Relaxed structures: Ni2In3

In Ni2In3, one Ni atom in 12 was replaced by Cr, Mo or Ru. All runs used one cell of 30 atoms, in which the atoms and the lattice relaxed.

Cr substituting for Ni in Ni2In3 (P-3m1), 1 in 12, spin-polarized, relaxed in r2SCAN:
{"group": "P31m", "cell": {"a": 7.626, "c": 10.67}, "sites": [["Cr", "1a", 0, 0, 0.0657], ["In", "1a", 0, 0, 0.3264], ["In", "1a", 0, 0, 0.8129], ["In", "2b", "1/3", "2/3", 0.3262], ["In", "2b", "1/3", "2/3", 0.823], ["In", "3c", 0, 0.336, 0.6768], ["In", "3c", 0, 0.3416, 0.18], ["In", "3c", 0, 0.6543, 0.993], ["In", "3c", 0, 0.6673, 0.5008], ["Ni", "1a", 0, 0, 0.5685], ["Ni", "2b", "1/3", "2/3", 0.0725], ["Ni", "2b", "1/3", "2/3", 0.5721], ["Ni", "3c", 0, 0.3225, 0.931], ["Ni", "3c", 0, 0.335, 0.4313]]}

Cr substituting for Ni in Ni2In3 (P-3m1), 1 in 12, spin-polarized, relaxed in PBEsol:
{"group": "P31m", "cell": {"a": 7.582, "c": 10.587}, "sites": [["Cr", "1a", 0, 0, 0.0639], ["In", "1a", 0, 0, 0.3241], ["In", "1a", 0, 0, 0.8134], ["In", "2b", "1/3", "2/3", 0.3251], ["In", "2b", "1/3", "2/3", 0.8232], ["In", "3c", 0, 0.3361, 0.6773], ["In", "3c", 0, 0.3379, 0.1798], ["In", "3c", 0, 0.6558, 0.995], ["In", "3c", 0, 0.6673, 0.5005], ["Ni", "1a", 0, 0, 0.5677], ["Ni", "2b", "1/3", "2/3", 0.0724], ["Ni", "2b", "1/3", "2/3", 0.5716], ["Ni", "3c", 0, 0.3229, 0.9314], ["Ni", "3c", 0, 0.3349, 0.4314]]}

Cr substituting for Ni in Ni2In3 (P-3m1), 1 in 12, spin-polarized, relaxed in HSE06:
{"group": "P31m", "cell": {"a": 7.617, "c": 10.721}, "sites": [["Cr", "1a", 0, 0, 0.0677], ["In", "1a", 0, 0, 0.3283], ["In", "1a", 0, 0, 0.8132], ["In", "2b", "1/3", "2/3", 0.3272], ["In", "2b", "1/3", "2/3", 0.823], ["In", "3c", 0, 0.3359, 0.6762], ["In", "3c", 0, 0.3436, 0.18], ["In", "3c", 0, 0.6535, 0.9917], ["In", "3c", 0, 0.6671, 0.501], ["Ni", "1a", 0, 0, 0.5697], ["Ni", "2b", "1/3", "2/3", 0.0728], ["Ni", "2b", "1/3", "2/3", 0.5728], ["Ni", "3c", 0, 0.3223, 0.9303], ["Ni", "3c", 0, 0.3348, 0.4307]]}

Mo substituting for Ni in Ni2In3 (P-3m1), 1 in 12, relaxed in r2SCAN:
{"group": "P31m", "cell": {"a": 7.651, "c": 10.639}, "sites": [["In", "1a", 0, 0, 0.3241], ["In", "1a", 0, 0, 0.8091], ["In", "2b", "1/3", "2/3", 0.3254], ["In", "2b", "1/3", "2/3", 0.8237], ["In", "3c", 0, 0.3349, 0.1805], ["In", "3c", 0, 0.3379, 0.6765], ["In", "3c", 0, 0.6519, 0.9962], ["In", "3c", 0, 0.6688, 0.5004], ["Mo", "1a", 0, 0, 0.0631], ["Ni", "1a", 0, 0, 0.5656], ["Ni", "2b", "1/3", "2/3", 0.073], ["Ni", "2b", "1/3", "2/3", 0.5719], ["Ni", "3c", 0, 0.3211, 0.9306], ["Ni", "3c", 0, 0.3391, 0.4326]]}

Mo substituting for Ni in Ni2In3 (P-3m1), 1 in 12, relaxed in PBEsol:
{"group": "P31m", "cell": {"a": 7.608, "c": 10.587}, "sites": [["In", "1a", 0, 0, 0.324], ["In", "1a", 0, 0, 0.8094], ["In", "2b", "1/3", "2/3", 0.3249], ["In", "2b", "1/3", "2/3", 0.8235], ["In", "3c", 0, 0.3349, 0.1806], ["In", "3c", 0, 0.3378, 0.6769], ["In", "3c", 0, 0.6524, 0.9962], ["In", "3c", 0, 0.6688, 0.5004], ["Mo", "1a", 0, 0, 0.0635], ["Ni", "1a", 0, 0, 0.5657], ["Ni", "2b", "1/3", "2/3", 0.0727], ["Ni", "2b", "1/3", "2/3", 0.5714], ["Ni", "3c", 0, 0.3216, 0.9307], ["Ni", "3c", 0, 0.3389, 0.4327]]}

Mo substituting for Ni in Ni2In3 (P-3m1), 1 in 12, relaxed in HSE06:
{"group": "P31m", "cell": {"a": 7.653, "c": 10.636}, "sites": [["In", "1a", 0, 0, 0.3254], ["In", "1a", 0, 0, 0.8116], ["In", "2b", "1/3", "2/3", 0.3259], ["In", "2b", "1/3", "2/3", 0.8239], ["In", "3c", 0, 0.3336, 0.1794], ["In", "3c", 0, 0.3371, 0.6757], ["In", "3c", 0, 0.6541, 0.9958], ["In", "3c", 0, 0.669, 0.5007], ["Mo", "1a", 0, 0, 0.066], ["Ni", "1a", 0, 0, 0.5667], ["Ni", "2b", "1/3", "2/3", 0.0729], ["Ni", "2b", "1/3", "2/3", 0.5723], ["Ni", "3c", 0, 0.3236, 0.9299], ["Ni", "3c", 0, 0.34, 0.432]]}

Ru substituting for Ni in Ni2In3 (P-3m1), 1 in 12, relaxed in r2SCAN:
{"group": "P31m", "cell": {"a": 7.621, "c": 10.609}, "sites": [["In", "1a", 0, 0, 0.3258], ["In", "1a", 0, 0, 0.8186], ["In", "2b", "1/3", "2/3", 0.3231], ["In", "2b", "1/3", "2/3", 0.8231], ["In", "3c", 0, 0.3326, 0.1779], ["In", "3c", 0, 0.3353, 0.6765], ["In", "3c", 0, 0.6625, 0.0005], ["In", "3c", 0, 0.6677, 0.5001], ["Ni", "1a", 0, 0, 0.5699], ["Ni", "2b", "1/3", "2/3", 0.0708], ["Ni", "2b", "1/3", "2/3", 0.5703], ["Ni", "3c", 0, 0.3354, 0.928], ["Ni", "3c", 0, 0.3367, 0.4311], ["Ru", "1a", 0, 0, 0.0694]]}

Ru substituting for Ni in Ni2In3 (P-3m1), 1 in 12, relaxed in PBEsol:
{"group": "P31m", "cell": {"a": 7.581, "c": 10.557}, "sites": [["In", "1a", 0, 0, 0.3257], ["In", "1a", 0, 0, 0.8182], ["In", "2b", "1/3", "2/3", 0.3228], ["In", "2b", "1/3", "2/3", 0.8228], ["In", "3c", 0, 0.3328, 0.1782], ["In", "3c", 0, 0.3353, 0.6768], ["In", "3c", 0, 0.6622, 0.0002], ["In", "3c", 0, 0.6677, 0.5001], ["Ni", "1a", 0, 0, 0.5697], ["Ni", "2b", "1/3", "2/3", 0.0706], ["Ni", "2b", "1/3", "2/3", 0.57], ["Ni", "3c", 0, 0.3347, 0.9284], ["Ni", "3c", 0, 0.3366, 0.4313], ["Ru", "1a", 0, 0, 0.0691]]}

Ru substituting for Ni in Ni2In3 (P-3m1), 1 in 12, relaxed in HSE06:
{"group": "P31m", "cell": {"a": 7.626, "c": 10.599}, "sites": [["In", "1a", 0, 0, 0.3261], ["In", "1a", 0, 0, 0.8198], ["In", "2b", "1/3", "2/3", 0.3236], ["In", "2b", "1/3", "2/3", 0.8237], ["In", "3c", 0, 0.3317, 0.177], ["In", "3c", 0, 0.3353, 0.6757], ["In", "3c", 0, 0.6636, 0.001], ["In", "3c", 0, 0.6678, 0.5001], ["Ni", "1a", 0, 0, 0.5703], ["Ni", "2b", "1/3", "2/3", 0.0712], ["Ni", "2b", "1/3", "2/3", 0.5707], ["Ni", "3c", 0, 0.3367, 0.9276], ["Ni", "3c", 0, 0.3369, 0.4305], ["Ru", "1a", 0, 0, 0.0699]]}
